Relaxed structures: TaWS4

Biaxial strain was applied to TaWS4 in the (0001) plane. Positive strain is tensile. The atoms and the rest of the lattice relaxed, so that the only stress is the imposed one.

TaWS4 (P-6m2), -0.5% biaxial strain in the (0001) plane, relaxed in PBE+D3(BJ) (VASP):
{"group": "P-6m2", "cell": {"a": 3.212, "c": 12.049}, "sites": [["S", "2g", 0, 0, 0.1288], ["S", "2i", "2/3", "1/3", 0.3675], ["Ta", "1b", 0, 0, 0.5], ["W", "1e", "2/3", "1/3", 0]]}

TaWS4 (P-6m2), +0.5% biaxial strain in the (0001) plane, relaxed in PBE+D3(BJ) (VASP):
{"group": "P-6m2", "cell": {"a": 3.245, "c": 12.02}, "sites": [["S", "2g", 0, 0, 0.1282], ["S", "2i", "2/3", "1/3", 0.3681], ["Ta", "1b", 0, 0, 0.5], ["W", "1e", "2/3", "1/3", 0]]}

TaWS4 (P-6m2), +1% biaxial strain in the (0001) plane, other dimensions held, relaxed in PBE+D3(BJ) (VASP):
{"group": "P-6m2", "cell": {"a": 3.261, "c": 12.036}, "sites": [["S", "2g", 0, 0, 0.1276], ["S", "2i", "2/3", "1/3", 0.3687], ["Ta", "1b", 0, 0, 0.5], ["W", "1e", "2/3", "1/3", 0]]}
